Relaxed structures: Ru4IrNiAl6

One point defect at a time was put into Ru4IrNiAl6: Al vacancy (site 1 of 6); Ru-on-Al antisite (site 2 of 6); Ru vacancy (site 4 of 4). The perfect cell has 48 atoms. Its lattice was held, and the atoms relaxed.

A neutral Al vacancy (site 1 of 6) in Ru4IrNiAl6 (P4mm), 48-atom cell, relaxed in r2SCAN:
{"group": "I4mm", "cell": {"a": 5.957, "c": 35.292}, "sites": [["Al", "2a", 0, 0, 0.085], ["Al", "2a", 0, 0, 0.1676], ["Al", "2a", 0, 0, 0.2488], ["Al", "2a", 0, 0, 0.331], ["Al", "2a", 0, 0, 0.4188], ["Al", "2a", 0, 0, 0.4994], ["Al", "2a", 0, 0, 0.5839], ["Al", "2a", 0, 0, 0.6678], ["Al", "2a", 0, 0, 0.7487], ["Al", "2a", 0, 0, 0.832], ["Al", "2a", 0, 0, 0.9144], ["Al", "4b", 0, 0.5, 0.0008], ["Al", "4b", 0, 0.5, 0.0856], ["Al", "4b", 0, 0.5, 0.1679], ["Al", "4b", 0, 0.5, 0.2487], ["Al", "4b", 0, 0.5, 0.3315], ["Al", "4b", 0, 0.5, 0.416], ["Ir", "8c", 0.2482, 0.2482, 0.0425], ["Ni", "8c", 0.2497, 0.2497, 0.2081], ["Ru", "8c", 0.2407, 0.2407, 0.9591], ["Ru", "8c", 0.2472, 0.2472, 0.3741], ["Ru", "8c", 0.2495, 0.2495, 0.6279], ["Ru", "8c", 0.2495, 0.2495, 0.7887]]}

A neutral Al vacancy (site 1 of 6) in Ru4IrNiAl6 (P4mm), 48-atom cell, relaxed in PBEsol:
{"group": "I4mm", "cell": {"a": 5.947, "c": 35.233}, "sites": [["Al", "2a", 0, 0, 0.085], ["Al", "2a", 0, 0, 0.1677], ["Al", "2a", 0, 0, 0.2487], ["Al", "2a", 0, 0, 0.3312], ["Al", "2a", 0, 0, 0.4189], ["Al", "2a", 0, 0, 0.4995], ["Al", "2a", 0, 0, 0.5837], ["Al", "2a", 0, 0, 0.6679], ["Al", "2a", 0, 0, 0.7485], ["Al", "2a", 0, 0, 0.8322], ["Al", "2a", 0, 0, 0.9146], ["Al", "4b", 0, 0.5, 0.0008], ["Al", "4b", 0, 0.5, 0.0855], ["Al", "4b", 0, 0.5, 0.1679], ["Al", "4b", 0, 0.5, 0.2486], ["Al", "4b", 0, 0.5, 0.3316], ["Al", "4b", 0, 0.5, 0.4162], ["Ir", "8c", 0.2476, 0.2476, 0.0422], ["Ni", "8c", 0.2497, 0.2497, 0.2081], ["Ru", "8c", 0.2407, 0.2407, 0.9592], ["Ru", "8c", 0.2472, 0.2472, 0.3743], ["Ru", "8c", 0.2494, 0.2494, 0.6277], ["Ru", "8c", 0.2494, 0.2494, 0.7889]]}

A neutral Ru-on-Al antisite (site 2 of 6) in Ru4IrNiAl6 (P4mm), 48-atom cell, spin-polarized, relaxed in r2SCAN:
{"group": "I4mm", "cell": {"a": 5.957, "c": 35.292}, "sites": [["Al", "2a", 0, 0, 0.1693], ["Al", "2a", 0, 0, 0.2492], ["Al", "2a", 0, 0, 0.3314], ["Al", "2a", 0, 0, 0.4155], ["Al", "2a", 0, 0, 0.498], ["Al", "2a", 0, 0, 0.5867], ["Al", "2a", 0, 0, 0.6702], ["Al", "2a", 0, 0, 0.7492], ["Al", "2a", 0, 0, 0.8315], ["Al", "2a", 0, 0, 0.9153], ["Al", "2a", 0, 0, 0.999], ["Al", "4b", 0, 0.5, 0.086], ["Al", "4b", 0, 0.5, 0.169], ["Al", "4b", 0, 0.5, 0.249], ["Al", "4b", 0, 0.5, 0.3314], ["Al", "4b", 0, 0.5, 0.4154], ["Al", "4b", 0, 0.5, 0.4986], ["Ir", "8c", 0.2478, 0.2478, 0.5427], ["Ni", "8c", 0.2496, 0.2496, 0.2085], ["Ru", "2a", 0, 0, 0.0877], ["Ru", "8c", 0.2493, 0.2493, 0.6285], ["Ru", "8c", 0.2498, 0.2498, 0.7885], ["Ru", "8c", 0.2498, 0.2498, 0.9579], ["Ru", "8c", 0.2499, 0.2499, 0.3735]]}

A neutral Ru-on-Al antisite (site 2 of 6) in Ru4IrNiAl6 (P4mm), 48-atom cell, spin-polarized, relaxed in PBEsol:
{"group": "I4mm", "cell": {"a": 5.947, "c": 35.233}, "sites": [["Al", "2a", 0, 0, 0.1686], ["Al", "2a", 0, 0, 0.249], ["Al", "2a", 0, 0, 0.3314], ["Al", "2a", 0, 0, 0.4156], ["Al", "2a", 0, 0, 0.498], ["Al", "2a", 0, 0, 0.5866], ["Al", "2a", 0, 0, 0.6704], ["Al", "2a", 0, 0, 0.749], ["Al", "2a", 0, 0, 0.8315], ["Al", "2a", 0, 0, 0.9154], ["Al", "2a", 0, 0, 0.9994], ["Al", "4b", 0, 0.5, 0.086], ["Al", "4b", 0, 0.5, 0.1689], ["Al", "4b", 0, 0.5, 0.2488], ["Al", "4b", 0, 0.5, 0.3314], ["Al", "4b", 0, 0.5, 0.4155], ["Al", "4b", 0, 0.5, 0.4988], ["Ir", "8c", 0.2478, 0.2478, 0.5427], ["Ni", "8c", 0.2491, 0.2491, 0.2085], ["Ru", "2a", 0, 0, 0.0878], ["Ru", "8c", 0.2485, 0.2485, 0.6284], ["Ru", "8c", 0.2497, 0.2497, 0.9579], ["Ru", "8c", 0.2498, 0.2498, 0.7886], ["Ru", "8c", 0.2499, 0.2499, 0.3736]]}

A neutral Ru vacancy (site 4 of 4) in Ru4IrNiAl6 (P4mm), 48-atom cell, relaxed in r2SCAN:
{"group": "I4mm", "cell": {"a": 5.957, "c": 35.292}, "sites": [["Al", "8c", 0.2485, 0.2485, 0.749], ["Al", "8c", 0.2491, 0.2491, 0.166], ["Al", "8c", 0.2493, 0.2493, 0.3363], ["Al", "8c", 0.2494, 0.2494, 0.5816], ["Al", "8c", 0.2498, 0.2498, 0.4182], ["Al", "8c", 0.2499, 0.2499, 0.4988], ["Ir", "2a", 0, 0, 0.293], ["Ir", "2a", 0, 0, 0.7922], ["Ir", "4b", 0, 0.5, 0.2925], ["Ni", "2a", 0, 0, 0.4584], ["Ni", "2a", 0, 0, 0.9583], ["Ni", "4b", 0, 0.5, 0.4583], ["Ru", "2a", 0, 0, 0.0388], ["Ru", "2a", 0, 0, 0.1231], ["Ru", "2a", 0, 0, 0.2084], ["Ru", "2a", 0, 0, 0.3783], ["Ru", "2a", 0, 0, 0.5386], ["Ru", "2a", 0, 0, 0.6243], ["Ru", "2a", 0, 0, 0.8784], ["Ru", "4b", 0, 0.5, 0.0386], ["Ru", "4b", 0, 0.5, 0.1245], ["Ru", "4b", 0, 0.5, 0.2083], ["Ru", "4b", 0, 0.5, 0.3781]]}

A neutral Ru vacancy (site 4 of 4) in Ru4IrNiAl6 (P4mm), 48-atom cell, relaxed in PBEsol:
{"group": "I4mm", "cell": {"a": 5.947, "c": 35.233}, "sites": [["Al", "8c", 0.2478, 0.2478, 0.7489], ["Al", "8c", 0.249, 0.249, 0.6663], ["Al", "8c", 0.2492, 0.2492, 0.3362], ["Al", "8c", 0.2495, 0.2495, 0.5817], ["Al", "8c", 0.2498, 0.2498, 0.4183], ["Al", "8c", 0.25, 0.25, 0.4987], ["Ir", "2a", 0, 0, 0.2927], ["Ir", "2a", 0, 0, 0.7924], ["Ir", "4b", 0, 0.5, 0.2924], ["Ni", "2a", 0, 0, 0.4584], ["Ni", "2a", 0, 0, 0.9583], ["Ni", "4b", 0, 0.5, 0.4583], ["Ru", "2a", 0, 0, 0.0391], ["Ru", "2a", 0, 0, 0.1234], ["Ru", "2a", 0, 0, 0.2082], ["Ru", "2a", 0, 0, 0.3782], ["Ru", "2a", 0, 0, 0.5386], ["Ru", "2a", 0, 0, 0.624], ["Ru", "2a", 0, 0, 0.8784], ["Ru", "4b", 0, 0.5, 0.0387], ["Ru", "4b", 0, 0.5, 0.1247], ["Ru", "4b", 0, 0.5, 0.2082], ["Ru", "4b", 0, 0.5, 0.3781]]}
